Relaxed structures: CdO

In CdO, every O atom was replaced by S, Se or Te. Each began in the structure of CdO, and the atoms and the lattice relaxed within its symmetry.

CdO (P63mc), relaxed in rev-vdW-DF2 (VASP):
{"group": "P6_3mc", "cell": {"a": 3.659, "c": 5.758}, "sites": [["Cd", "2b", "1/3", "2/3", 0.9965], ["O", "2b", "1/3", "2/3", 0.3838]]}

CdO (P63mc), relaxed in LDA (SIESTA):
{"group": "P6_3mc", "cell": {"a": 3.616, "c": 5.543}, "sites": [["Cd", "2b", "1/3", "2/3", 0.992], ["O", "2b", "1/3", "2/3", 0.3883]]}

CdTe (P63mc), relaxed in rev-vdW-DF2 (VASP):
{"group": "P6_3mc", "cell": {"a": 4.633, "c": 7.618}, "sites": [["Cd", "2b", "1/3", "2/3", 0.0033], ["Te", "2b", "1/3", "2/3", 0.377]]}
